Relaxed structures: HfZr2Ni3

A uniaxial stress strained HfZr2Ni3 along [100]. Positive strain is tensile. Indices refer to the conventional cell of the ordered crystal (Amm2). The atoms and the rest of the lattice relaxed, so that the only stress is the imposed one.

HfZr2Ni3 (Amm2), +1.2% uniaxial strain along [100], relaxed in PBE (GPAW):
{"group": "Amm2", "cell": {"a": 12.359, "b": 3.263, "c": 9.907}, "sites": [["Hf", "4c", 0.1663, 0, 0.3608], ["Ni", "2a", 0, 0, 0.9162], ["Ni", "2b", 0.5, 0, 0.083], ["Ni", "4c", 0.1662, 0, 0.0833], ["Ni", "4c", 0.3326, 0, 0.9166], ["Zr", "2a", 0, 0, 0.6397], ["Zr", "2b", 0.5, 0, 0.3612], ["Zr", "4c", 0.3321, 0, 0.6392]]}

HfZr2Ni3 (Amm2), +2.4% uniaxial strain along [100], relaxed in PBE (GPAW):
{"group": "Amm2", "cell": {"a": 12.505, "b": 3.248, "c": 9.86}, "sites": [["Hf", "4c", 0.1663, 0, 0.3608], ["Ni", "2a", 0, 0, 0.9165], ["Ni", "2b", 0.5, 0, 0.0826], ["Ni", "4c", 0.1662, 0, 0.0832], ["Ni", "4c", 0.3326, 0, 0.9168], ["Zr", "2a", 0, 0, 0.6397], ["Zr", "2b", 0.5, 0, 0.3611], ["Zr", "4c", 0.332, 0, 0.6392]]}

HfZr2Ni3 (Amm2), +3.6% uniaxial strain along [100], relaxed in PBE (GPAW):
{"group": "Amm2", "cell": {"a": 12.652, "b": 3.235, "c": 9.808}, "sites": [["Hf", "4c", 0.1663, 0, 0.3608], ["Ni", "2a", 0, 0, 0.9168], ["Ni", "2b", 0.5, 0, 0.0822], ["Ni", "4c", 0.1662, 0, 0.0829], ["Ni", "4c", 0.3325, 0, 0.9171], ["Zr", "2a", 0, 0, 0.6398], ["Zr", "2b", 0.5, 0, 0.3609], ["Zr", "4c", 0.3319, 0, 0.6393]]}

HfZr2Ni3 (Amm2), +3.6% uniaxial strain along [100], other dimensions held, relaxed in PBE (GPAW):
{"group": "Amm2", "cell": {"a": 12.652, "b": 3.281, "c": 9.947}, "sites": [["Hf", "4c", 0.1663, 0, 0.3616], ["Ni", "2a", 0, 0, 0.9169], ["Ni", "2b", 0.5, 0, 0.0819], ["Ni", "4c", 0.1661, 0, 0.0828], ["Ni", "4c", 0.3324, 0, 0.9173], ["Zr", "2a", 0, 0, 0.6391], ["Zr", "2b", 0.5, 0, 0.3618], ["Zr", "4c", 0.3319, 0, 0.6385]]}
